Relaxed structures: NaNO2

In NaNO2, every Na atom was replaced by K or Cs. Each began in the structure of NaNO2, and the atoms and the lattice relaxed within its symmetry.

NaNO2 (Imm2), relaxed in HSE06 (our DFT code):
{"group": "Imm2", "cell": {"a": 3.596, "b": 5.4, "c": 5.566}, "sites": [["N", "2a", 0, 0, 0.5336], ["Na", "2a", 0, 0, 0.9977], ["O", "4d", 0, 0.1939, 0.4132]]}

NaNO2 (Imm2), relaxed in r2SCAN (our DFT code):
{"group": "Imm2", "cell": {"a": 3.488, "b": 5.389, "c": 5.513}, "sites": [["N", "2a", 0, 0, 0.5353], ["Na", "2a", 0, 0, 0.9992], ["O", "4d", 0, 0.1959, 0.4117]]}

NaNO2 (Imm2), relaxed in rVV10 (VASP):
{"group": "Imm2", "cell": {"a": 3.467, "b": 5.42, "c": 5.505}, "sites": [["N", "2a", 0, 0, 0.5373], ["Na", "2a", 0, 0, 0.9987], ["O", "4d", 0, 0.1979, 0.4109]]}

NaNO2 (Imm2), relaxed in vdW-DF3-opt2 (Quantum ESPRESSO):
{"group": "Imm2", "cell": {"a": 3.505, "b": 5.432, "c": 5.533}, "sites": [["N", "2a", 0, 0, 0.5363], ["Na", "2a", 0, 0, 0.9985], ["O", "4d", 0, 0.1966, 0.4115]]}

NaNO2 (Imm2), relaxed in r2SCAN+D3(BJ) (our DFT code):
{"group": "Imm2", "cell": {"a": 3.439, "b": 5.376, "c": 5.478}, "sites": [["N", "2a", 0, 0, 0.5357], ["Na", "2a", 0, 0, 0.9997], ["O", "4d", 0, 0.1963, 0.4112]]}

NaNO2 (Imm2), relaxed in LDA (CP2K):
{"group": "Imm2", "cell": {"a": 3.409, "b": 5.332, "c": 5.377}, "sites": [["N", "2a", 0, 0, 0.5377], ["Na", "2a", 0, 0, 0.9999], ["O", "4d", 0, 0.1984, 0.4101]]}

KNO2 (Imm2), relaxed in HSE06 (our DFT code):
{"group": "Imm2", "cell": {"a": 4.141, "b": 5.815, "c": 6.336}, "sites": [["K", "2a", 0, 0, 0.9927], ["N", "2a", 0, 0, 0.5249], ["O", "4d", 0, 0.1809, 0.4201]]}

KNO2 (Imm2), relaxed in r2SCAN (our DFT code):
{"group": "Imm2", "cell": {"a": 4.055, "b": 5.791, "c": 6.279}, "sites": [["K", "2a", 0, 0, 0.994], ["N", "2a", 0, 0, 0.5262], ["O", "4d", 0, 0.1832, 0.4188]]}

KNO2 (Imm2), relaxed in rVV10 (VASP):
{"group": "Imm2", "cell": {"a": 3.958, "b": 5.842, "c": 6.221}, "sites": [["K", "2a", 0, 0, 0.9931], ["N", "2a", 0, 0, 0.5286], ["O", "4d", 0, 0.1846, 0.4181]]}

KNO2 (Imm2), relaxed in vdW-DF3-opt2 (Quantum ESPRESSO):
{"group": "Imm2", "cell": {"a": 3.969, "b": 5.819, "c": 6.221}, "sites": [["K", "2a", 0, 0, 0.9935], ["N", "2a", 0, 0, 0.528], ["O", "4d", 0, 0.1844, 0.4182]]}

KNO2 (Imm2), relaxed in r2SCAN+D3(BJ) (our DFT code):
{"group": "Imm2", "cell": {"a": 3.984, "b": 5.799, "c": 6.236}, "sites": [["K", "2a", 0, 0, 0.9943], ["N", "2a", 0, 0, 0.5266], ["O", "4d", 0, 0.1829, 0.4185]]}

KNO2 (Imm2), relaxed in LDA (CP2K):
{"group": "Imm2", "cell": {"a": 3.903, "b": 5.677, "c": 6.065}, "sites": [["K", "2a", 0, 0, 0.9945], ["N", "2a", 0, 0, 0.529], ["O", "4d", 0, 0.1873, 0.4172]]}

CsNO2 (Imm2), relaxed in HSE06 (our DFT code):
{"group": "Imm2", "cell": {"a": 4.727, "b": 6.215, "c": 7.105}, "sites": [["Cs", "2a", 0, 0, 0.9892], ["N", "2a", 0, 0, 0.5182], ["O", "4d", 0, 0.1696, 0.4252]]}

CsNO2 (Imm2), relaxed in PBEsol (our DFT code):
{"group": "Imm2", "cell": {"a": 4.636, "b": 6.146, "c": 6.997}, "sites": [["Cs", "2a", 0, 0, 0.9883], ["N", "2a", 0, 0, 0.5205], ["O", "4d", 0, 0.1733, 0.4245]]}

CsNO2 (Imm2), relaxed in r2SCAN (our DFT code):
{"group": "Imm2", "cell": {"a": 4.675, "b": 6.173, "c": 7.072}, "sites": [["Cs", "2a", 0, 0, 0.9901], ["N", "2a", 0, 0, 0.5191], ["O", "4d", 0, 0.1722, 0.4243]]}

CsNO2 (Imm2), relaxed in rVV10 (VASP):
{"group": "Imm2", "cell": {"a": 4.511, "b": 6.232, "c": 6.961}, "sites": [["Cs", "2a", 0, 0, 0.9885], ["N", "2a", 0, 0, 0.5218], ["O", "4d", 0, 0.1735, 0.4237]]}

CsNO2 (Imm2), relaxed in vdW-DF3-opt2 (Quantum ESPRESSO):
{"group": "Imm2", "cell": {"a": 4.57, "b": 6.182, "c": 6.985}, "sites": [["Cs", "2a", 0, 0, 0.9888], ["N", "2a", 0, 0, 0.5211], ["O", "4d", 0, 0.174, 0.424]]}

CsNO2 (Imm2), relaxed in r2SCAN+D3(BJ) (our DFT code):
{"group": "Imm2", "cell": {"a": 4.603, "b": 6.187, "c": 7.029}, "sites": [["Cs", "2a", 0, 0, 0.9901], ["N", "2a", 0, 0, 0.5195], ["O", "4d", 0, 0.1718, 0.4241]]}

CsNO2 (Imm2), relaxed in LDA (CP2K):
{"group": "Imm2", "cell": {"a": 4.522, "b": 6.004, "c": 6.828}, "sites": [["Cs", "2a", 0, 0, 0.9905], ["N", "2a", 0, 0, 0.5216], ["O", "4d", 0, 0.1777, 0.4228]]}
